Relaxed structures: HfNbPtS6

One point defect at a time was put into HfNbPtS6: Pt-on-S antisite (site 6 of 6); Pt-on-Nb antisite; Pt interstitial. The perfect cell has 36 atoms. Its lattice was held, and the atoms relaxed.

HfNbPtS6 (P3m1), relaxed in rVV10:
{"group": "P3m1", "cell": {"a": 3.569, "c": 16.964}, "sites": [["Hf", "1a", 0, 0, 0.6714], ["Nb", "1a", 0, 0, 0.3263], ["Pt", "1a", 0, 0, 0.0024], ["S", "1b", "1/3", "2/3", 0.0772], ["S", "1b", "1/3", "2/3", 0.4135], ["S", "1b", "1/3", "2/3", 0.7599], ["S", "1c", "2/3", "1/3", 0.239], ["S", "1c", "2/3", "1/3", 0.583], ["S", "1c", "2/3", "1/3", 0.9273]]}

A neutral Pt-on-S antisite (site 6 of 6) in HfNbPtS6 (P3m1), 36-atom cell, relaxed in r2SCAN+D3(BJ):
{"group": "P3m1", "cell": {"a": 7.034, "c": 16.987}, "sites": [["Hf", "1b", "1/3", "2/3", 0.329], ["Hf", "3d", 0.3333, 0.1666, 0.329], ["Nb", "1b", "1/3", "2/3", 0.6745], ["Nb", "3d", 0.3496, 0.1748, 0.6774], ["Pt", "1a", 0, 0, 0.7656], ["Pt", "1b", "1/3", "2/3", 0.9925], ["Pt", "3d", 0.3332, 0.1666, 0.9946], ["S", "1a", 0, 0, 0.0682], ["S", "1a", 0, 0, 0.4164], ["S", "1c", "2/3", "1/3", 0.2411], ["S", "1c", "2/3", "1/3", 0.5869], ["S", "1c", "2/3", "1/3", 0.9216], ["S", "3d", 0.0023, 0.5012, 0.0671], ["S", "3d", 0.0027, 0.5014, 0.7634], ["S", "3d", 0.1642, 0.3283, 0.9202], ["S", "3d", 0.1655, 0.331, 0.5922], ["S", "3d", 0.1667, 0.3334, 0.2413], ["S", "3d", 0.5, 0, 0.4163]]}

A neutral Pt-on-S antisite (site 6 of 6) in HfNbPtS6 (P3m1), 36-atom cell, relaxed in rVV10:
{"group": "P3m1", "cell": {"a": 7.137, "c": 16.964}, "sites": [["Hf", "1b", "1/3", "2/3", 0.3285], ["Hf", "3d", 0.3333, 0.1666, 0.3287], ["Nb", "1b", "1/3", "2/3", 0.6708], ["Nb", "3d", 0.3573, 0.1786, 0.6766], ["Pt", "1a", 0, 0, 0.7637], ["Pt", "1b", "1/3", "2/3", 0.9946], ["Pt", "3d", 0.3333, 0.1667, 0.9961], ["S", "1a", 0, 0, 0.0713], ["S", "1a", 0, 0, 0.4171], ["S", "1c", "2/3", "1/3", 0.2399], ["S", "1c", "2/3", "1/3", 0.5827], ["S", "1c", "2/3", "1/3", 0.9213], ["S", "3d", 0.0002, 0.5001, 0.417], ["S", "3d", 0.0015, 0.5008, 0.0705], ["S", "3d", 0.0052, 0.5026, 0.7637], ["S", "3d", 0.1647, 0.3293, 0.92], ["S", "3d", 0.1651, 0.3303, 0.5908], ["S", "3d", 0.1666, 0.3333, 0.24]]}

A neutral Pt-on-S antisite (site 6 of 6) in HfNbPtS6 (P3m1), 36-atom cell, relaxed in r2SCAN+rVV10:
{"group": "P3m1", "cell": {"a": 7.039, "c": 17.05}, "sites": [["Hf", "1b", "1/3", "2/3", 0.329], ["Hf", "3d", 0.3333, 0.1666, 0.329], ["Nb", "1b", "1/3", "2/3", 0.6745], ["Nb", "3d", 0.3499, 0.1749, 0.6773], ["Pt", "1a", 0, 0, 0.765], ["Pt", "1b", "1/3", "2/3", 0.9925], ["Pt", "3d", 0.3332, 0.1666, 0.9946], ["S", "1a", 0, 0, 0.068], ["S", "1a", 0, 0, 0.4162], ["S", "1c", "2/3", "1/3", 0.2413], ["S", "1c", "2/3", "1/3", 0.587], ["S", "1c", "2/3", "1/3", 0.9218], ["S", "3d", 0.0023, 0.5011, 0.0669], ["S", "3d", 0.0029, 0.5014, 0.7632], ["S", "3d", 0.1642, 0.3284, 0.9204], ["S", "3d", 0.1655, 0.3311, 0.5924], ["S", "3d", 0.1667, 0.3334, 0.2416], ["S", "3d", 0.5, 0, 0.4161]]}

A neutral Pt-on-Nb antisite in HfNbPtS6 (P3m1), 36-atom cell, relaxed in r2SCAN+D3(BJ):
36
Lattice="7.034 0 0 -3.517 6.0916 0 0 0 16.9875" pbc="T T T"
S -0.026 2.023 1.196
S 3.499 2.023 1.196
S -1.783 5.066 1.196
S 1.736 5.069 1.198
S 1.741 1.028 4.119
S 5.256 1.026 4.118
S -0.017 4.072 4.119
S 3.497 4.071 4.119
Hf 3.498 0.011 5.605
Hf 7.014 0.011 5.603
Hf 1.74 3.057 5.61
Hf 5.259 3.058 5.602
S -0.02 2.041 7.09
S 3.503 2.043 7.096
S -1.778 5.087 7.089
S 1.739 5.09 7.09
S 1.856 1.085 9.945
S -0.046 4.058 10.009
S 3.477 4.09 10.025
S 5.416 0.971 10.211
Nb 5.142 3.123 11.344
Pt 0.224 0.012 11.461
Nb 3.395 0.005 11.457
Nb 1.624 2.976 11.563
S 1.897 5.129 12.702
S -0.039 2.026 12.898
S 3.47 2.043 12.901
S -1.661 5.019 12.967
S 1.735 1.009 15.699
S 5.249 1.003 15.695
S -0.015 4.053 15.695
S 3.49 4.053 15.696
Pt 1.736 3.037 16.942
Pt 5.252 3.037 16.934
Pt -0.024 6.083 16.94
Pt 3.493 6.083 16.938

A neutral Pt-on-Nb antisite in HfNbPtS6 (P3m1), 36-atom cell, relaxed in rVV10:
36
Lattice="7.137 0 0 -3.5685 6.1809 0 0 0 16.9638" pbc="T T T"
S -0.026 2.051 1.231
S 3.55 2.053 1.232
S -1.81 5.139 1.231
S 1.762 5.143 1.234
S 1.765 1.044 4.092
S 5.333 1.041 4.09
S -0.017 4.132 4.091
S 3.548 4.131 4.092
Hf 3.548 0.012 5.592
Hf 7.116 0.012 5.592
Hf 1.765 3.103 5.599
Hf 5.336 3.104 5.588
S -0.022 2.071 7.093
S 3.555 2.073 7.097
S -1.804 5.162 7.092
S 1.763 5.166 7.093
S 1.896 1.11 9.901
S -0.041 4.116 9.976
S 3.534 4.131 9.976
S 5.483 0.995 10.171
Nb 5.214 3.171 11.307
Pt 0.237 0.017 11.443
Nb 3.428 0.005 11.441
Nb 1.643 3.009 11.559
S 1.914 5.195 12.702
S -0.033 2.079 12.918
S 3.527 2.073 12.9
S -1.675 5.084 12.973
S 5.324 1.016 15.648
S 3.54 4.112 15.649
S 1.761 1.022 15.654
S -0.015 4.112 15.65
Pt 1.762 3.081 16.925
Pt 5.328 3.081 16.917
Pt -0.025 6.172 16.925
Pt 3.544 6.171 16.921

A neutral Pt-on-Nb antisite in HfNbPtS6 (P3m1), 36-atom cell, relaxed in r2SCAN+rVV10:
36
Lattice="7.0393 0 0 -3.5197 6.0962 0 0 0 17.0496" pbc="T T T"
S -0.025 2.024 1.203
S 3.502 2.025 1.203
S -1.784 5.07 1.202
S 1.738 5.074 1.205
S 1.742 1.029 4.139
S 5.26 1.027 4.137
S -0.017 4.075 4.138
S 3.5 4.074 4.138
Hf 3.501 0.011 5.625
Hf 7.02 0.011 5.624
Hf 1.741 3.06 5.631
Hf 5.263 3.06 5.622
S -0.02 2.042 7.112
S 3.506 2.044 7.117
S -1.779 5.091 7.111
S 1.74 5.094 7.112
S 1.855 1.084 9.978
S -0.047 4.061 10.044
S 3.479 4.095 10.059
S 5.419 0.972 10.245
Nb 5.146 3.128 11.384
Pt 0.223 0.011 11.497
Nb 3.396 0.006 11.493
Nb 1.625 2.977 11.597
S 1.897 5.133 12.741
S -0.039 2.023 12.935
S 3.472 2.045 12.94
S -1.663 5.023 13.008
S 1.737 1.01 15.765
S 5.253 1.004 15.76
S -0.015 4.056 15.76
S 3.493 4.056 15.761
Pt 1.738 3.04 17.009
Pt 5.257 3.04 17.001
Pt -0.023 6.088 17.008
Pt 3.496 6.088 17.006

A neutral Pt interstitial in HfNbPtS6 (P3m1), 36-atom cell, relaxed in r2SCAN+D3(BJ):
{"group": "P3m1", "cell": {"a": 7.034, "c": 16.987}, "sites": [["Hf", "1b", "1/3", "2/3", 0.3231], ["Hf", "3d", 0.3309, 0.1654, 0.3289], ["Nb", "1b", "1/3", "2/3", 0.6787], ["Nb", "3d", 0.33, 0.165, 0.6729], ["Pt", "1b", "1/3", "2/3", 0.5096], ["Pt", "1b", "1/3", "2/3", 0.9973], ["Pt", "3d", 0.3333, 0.1667, 0.9972], ["S", "1a", 0, 0, 0.0704], ["S", "1a", 0, 0, 0.4171], ["S", "1a", 0, 0, 0.7601], ["S", "1c", "2/3", "1/3", 0.2425], ["S", "1c", "2/3", "1/3", 0.5882], ["S", "1c", "2/3", "1/3", 0.9241], ["S", "3d", 0.0018, 0.5009, 0.4165], ["S", "3d", 0.1628, 0.3257, 0.5867], ["S", "3d", 0.1654, 0.3308, 0.2398], ["S", "3d", 0.1667, 0.3334, 0.9241], ["S", "3d", 0.5002, 0.0003, 0.0705], ["S", "3d", 0.5004, 0.0008, 0.7602]]}

A neutral Pt interstitial in HfNbPtS6 (P3m1), 36-atom cell, relaxed in rVV10:
{"group": "P3m1", "cell": {"a": 7.137, "c": 16.964}, "sites": [["Hf", "1b", "1/3", "2/3", 0.3213], ["Hf", "3d", 0.3306, 0.1653, 0.3263], ["Nb", "1b", "1/3", "2/3", 0.6805], ["Nb", "3d", 0.3311, 0.1655, 0.6751], ["Pt", "1b", "1/3", "2/3", 0.5096], ["Pt", "1b", "1/3", "2/3", 0.9977], ["Pt", "3d", 0.3333, 0.1667, 0.9975], ["S", "1a", 0, 0, 0.0724], ["S", "1a", 0, 0, 0.4158], ["S", "1a", 0, 0, 0.7633], ["S", "1c", "2/3", "1/3", 0.2388], ["S", "1c", "2/3", "1/3", 0.5889], ["S", "1c", "2/3", "1/3", 0.9228], ["S", "3d", 0.0001, 0.5, 0.7634], ["S", "3d", 0.1615, 0.3229, 0.5877], ["S", "3d", 0.1659, 0.3317, 0.2364], ["S", "3d", 0.1667, 0.3334, 0.9228], ["S", "3d", 0.5002, 0.0004, 0.0725], ["S", "3d", 0.5003, 0.0005, 0.415]]}

A neutral Pt interstitial in HfNbPtS6 (P3m1), 36-atom cell, relaxed in r2SCAN+rVV10:
{"group": "P3m1", "cell": {"a": 7.039, "c": 17.05}, "sites": [["Hf", "1b", "1/3", "2/3", 0.3234], ["Hf", "3d", 0.3308, 0.1654, 0.3291], ["Nb", "1b", "1/3", "2/3", 0.6781], ["Nb", "3d", 0.33, 0.165, 0.6724], ["Pt", "1b", "1/3", "2/3", 0.5094], ["Pt", "1b", "1/3", "2/3", 0.9976], ["Pt", "3d", 0.3333, 0.1667, 0.9974], ["S", "1a", 0, 0, 0.0705], ["S", "1a", 0, 0, 0.4171], ["S", "1a", 0, 0, 0.7595], ["S", "1c", "2/3", "1/3", 0.243], ["S", "1c", "2/3", "1/3", 0.5879], ["S", "1c", "2/3", "1/3", 0.9245], ["S", "3d", 0.0019, 0.5009, 0.4165], ["S", "3d", 0.1629, 0.3258, 0.5864], ["S", "3d", 0.1654, 0.3308, 0.2402], ["S", "3d", 0.1667, 0.3334, 0.9245], ["S", "3d", 0.5002, 0.0003, 0.0706], ["S", "3d", 0.5004, 0.0008, 0.7596]]}
